Relaxed structures: Ba2RuN2

In Ba2RuN2, every Ba atom was replaced by Ca or Sr. Each began in the structure of Ba2RuN2, and the atoms and the lattice relaxed within its symmetry.

Ba2RuN2 (I4/mmm), relaxed in MS-B86bl (VASP):
{"group": "I4/mmm", "cell": {"a": 4.19, "c": 13.11}, "sites": [["Ba", "4e", 0, 0, 0.3623], ["N", "4e", 0, 0, 0.1381], ["Ru", "2a", 0, 0, 0]]}

Ba2RuN2 (I4/mmm), relaxed in LDA (SIESTA):
{"group": "I4/mmm", "cell": {"a": 4.079, "c": 12.88}, "sites": [["Ba", "4e", 0, 0, 0.3613], ["N", "4e", 0, 0, 0.1404], ["Ru", "2a", 0, 0, 0]]}

Ca2RuN2 (I4/mmm), relaxed in r2SCAN (VASP):
{"group": "I4/mmm", "cell": {"a": 3.617, "c": 12.245}, "sites": [["Ca", "4e", 0, 0, 0.3525], ["N", "4e", 0, 0, 0.1495], ["Ru", "2a", 0, 0, 0]]}

Ca2RuN2 (I4/mmm), relaxed in PBEsol (VASP):
{"group": "I4/mmm", "cell": {"a": 3.565, "c": 12.181}, "sites": [["Ca", "4e", 0, 0, 0.352], ["N", "4e", 0, 0, 0.1501], ["Ru", "2a", 0, 0, 0]]}

Ca2RuN2 (I4/mmm), relaxed in MS-B86bl (VASP):
{"group": "I4/mmm", "cell": {"a": 3.673, "c": 12.283}, "sites": [["Ca", "4e", 0, 0, 0.3544], ["N", "4e", 0, 0, 0.149], ["Ru", "2a", 0, 0, 0]]}

Ca2RuN2 (I4/mmm), relaxed in LDA (SIESTA):
{"group": "I4/mmm", "cell": {"a": 3.503, "c": 12.162}, "sites": [["Ca", "4e", 0, 0, 0.3506], ["N", "4e", 0, 0, 0.1513], ["Ru", "2a", 0, 0, 0]]}

Sr2RuN2 (I4/mmm), relaxed in PBEsol (VASP):
{"group": "I4/mmm", "cell": {"a": 3.856, "c": 12.544}, "sites": [["N", "4e", 0, 0, 0.1445], ["Ru", "2a", 0, 0, 0], ["Sr", "4e", 0, 0, 0.3577]]}

Sr2RuN2 (I4/mmm), relaxed in MS-B86bl (VASP):
{"group": "I4/mmm", "cell": {"a": 3.955, "c": 12.661}, "sites": [["N", "4e", 0, 0, 0.1436], ["Ru", "2a", 0, 0, 0], ["Sr", "4e", 0, 0, 0.3593]]}

Sr2RuN2 (I4/mmm), relaxed in LDA (SIESTA):
{"group": "I4/mmm", "cell": {"a": 3.795, "c": 12.502}, "sites": [["N", "4e", 0, 0, 0.1459], ["Ru", "2a", 0, 0, 0], ["Sr", "4e", 0, 0, 0.3565]]}

Ca2RuN2 (I4/mmm), held on the lattice of Ba2RuN2, relaxed in r2SCAN (VASP):
{"group": "I4/mmm", "cell": {"a": 4.164, "c": 13.075}, "sites": [["Ca", "4e", 0, 0, 0.3596], ["N", "4e", 0, 0, 0.1405], ["Ru", "2a", 0, 0, 0]]}

Ca2RuN2 (I4/mmm), held on the lattice of Ba2RuN2, relaxed in PBEsol (VASP):
{"group": "I4/mmm", "cell": {"a": 4.103, "c": 12.944}, "sites": [["Ca", "4e", 0, 0, 0.3593], ["N", "4e", 0, 0, 0.1413], ["Ru", "2a", 0, 0, 0]]}

Ca2RuN2 (I4/mmm), held on the lattice of Ba2RuN2, relaxed in MS-B86bl (VASP):
{"group": "I4/mmm", "cell": {"a": 4.189, "c": 13.114}, "sites": [["Ca", "4e", 0, 0, 0.3619], ["N", "4e", 0, 0, 0.1401], ["Ru", "2a", 0, 0, 0]]}

Ca2RuN2 (I4/mmm), held on the lattice of Ba2RuN2, relaxed in LDA (SIESTA):
{"group": "I4/mmm", "cell": {"a": 4.08, "c": 12.873}, "sites": [["Ca", "4e", 0, 0, 0.3573], ["N", "4e", 0, 0, 0.1431], ["Ru", "2a", 0, 0, 0]]}
